Cu4CdSn3Bi4 (P-43m)

This crystal was built from CuSnBi (F-43m) by replacing 25% of the Sn by Cd in an ordered pattern.

Method
Structure relaxed by PBEsol in the program VASP. Relaxed separately: the machine-learned potential MACE-MPA-0.

Computing times, on virtual CPUs of a shared Intel Xeon server
Method | k-points | One run
PBEsol (VASP) | 5×5×5 | 3.1 min on 1 CPU
MS-PBEl (VASP) | 5×5×5 | 2.9 min on 6 CPUs
HSE06 (VASP) | 3×3×3 | 7.4 min on 16 CPUs
HSE12 (VASP) | 3×3×3 | 7.4 min on 16 CPUs
MACE-MPA-0 | n/a | under 1 s on 1 CPU
One run is the wall time to compute the 12-atom cell from scratch, at fixed geometry with those k-points, plus any analysis of its bands, orbitals and charges, which differs between methods.

The density of states is a broadened average over interpolated bands, and can be 20% or more from the value at the Fermi level itself.

Structure
data_Cu4CdSn3Bi4
_symmetry_space_group_name_H-M 'P-43m'
_symmetry_Int_Tables_number 215
_cell_length_a 6.541
_cell_length_b 6.541
_cell_length_c 6.541
_cell_angle_alpha 90
_cell_angle_beta 90
_cell_angle_gamma 90
loop_
_atom_site_label
_atom_site_fract_x
_atom_site_fract_y
_atom_site_fract_z
Cu1 0.2473 0.2473 0.2473
Cd1 0.5 0.5 0.5
Sn1 0 0 0.5
Bi1 0 0 0
Bi2 0 0.5 0.5

Stability
At 0 K, MACE-MPA-0 finds no imaginary vibration at the zone centre. In PBEsol it is unstable against its elements.

Properties
Property | PBEsol | MACE-MPA-0
Formation energy (eV/atom) | 0.075 | 0.069
Volume per atom (Å³) | 23.32 | 24.67
Bulk modulus (GPa) | n/a | 53
Density of states within 0.4 eV of E_F (states/eV per atom) | 0.40 | n/a

It has no band gap in PBEsol.